Monoclinic SrCa4MgSe6 from first principles

This crystal was built from SrCa5O6 (C2/m) by replacing 20% of the Ca by Mg in an ordered pattern, then replacing O by Se.

We optimised the atoms and lattice with plane-wave HSE06 in VASP, keeping the symmetry. We then ran all-electron WC+SOC (FLEUR) on the result. For comparison we relaxed it with r2SCAN (VASP) and the machine-learned potential SevenNet-0+D3(BJ).

Computing times, on virtual CPUs of a shared Intel Xeon server
Method | k-points | One run
HSE06 (VASP) | 2×2×2 | not given
r2SCAN (VASP) | 5×5×4 | not given
WC+SOC (FLEUR) | 5×5×4 | 41 min on 8 CPUs
MS-PBEl (VASP) | 5×5×4 | not given
MS2 (VASP) | 5×5×4 | not given
DSH (VASP) | 3×3×3 | not given
SevenNet-0+D3(BJ) | n/a | under 1 s on 1 CPU
One run is the wall time to compute the 12-atom cell from scratch, at fixed geometry with those k-points, plus any analysis of its bands, orbitals and charges, which differs between methods. One run of DSH (VASP) leaves out the run for its permittivity. Semilocal runs correct the energies, forces and stresses of HSE06 (VASP) for a coarse k-mesh, and a single run's time leaves them out.

Optical values are for the mean permittivity over polarisations, from direct transitions, broadened by 0.1 eV or more, and lack excitons, local fields and phonons. They have a k-mesh of their own (8×8×6), which can leave them a few per cent off. For HSE06 they come from its own bands, often on a coarser mesh. The onset of absorption is not the band gap. In tests on known crystals, it was typically 23% too low in PBEsol and 8% too low in r2SCAN, but 9% too high with the hybrid HSE06. In tests on transparent crystals, the index at 589 nm was typically 11% too high in PBEsol and 6% too high in r2SCAN, and 3 or 4% off with the hybrid HSE06. The HSE06 k-mesh is coarse, which can put its gap about 0.1 eV off.

Band gap (eV): HSE06 gives 3.13, r2SCAN gives 2.64, WC+SOC gives 1.96
Formation energy (eV/atom): HSE06 gives −2.057, r2SCAN gives −2.155, SevenNet-0+D3(BJ) gives −1.960
Volume per atom (Å³): HSE06 gives 26.02, r2SCAN gives 26.07, SevenNet-0+D3(BJ) gives 25.15
Onset of strong absorption (10 per μm), in eV: HSE06 gives 4.16, r2SCAN gives 3.62
Reflectance at 589 nm (%): HSE06 gives 16.1, r2SCAN gives 17.8
Refractive index at 589 nm: HSE06 gives 2.34, r2SCAN gives 2.46

In HSE06 the gap is indirect; the valence edge is mainly Se p; the conduction edge is mainly Ca d.

At 0 K, SevenNet-0+D3(BJ) finds no imaginary vibration at the zone centre.

The crystal is monoclinic, C2/m (No. 12), with a = 7.242 Å, b = 12.613 Å, c = 7.234 Å, β = 109.1°. Its sites are Se 4i (0.734, 0, 0.264), 8j (0.262, 0.1655, 0.260); Mg 2d (0, 1/2, 1/2); Ca 4g (0, 0.3322, 0), 4h (0, 0.1657, 1/2); Sr 2a (0, 0, 0). Sr has 6 Se at 3.03 to 3.13 Å; Ca has 6 Se at 2.93 to 3.04 Å; Mg has 6 Se at 2.77 to 2.90 Å.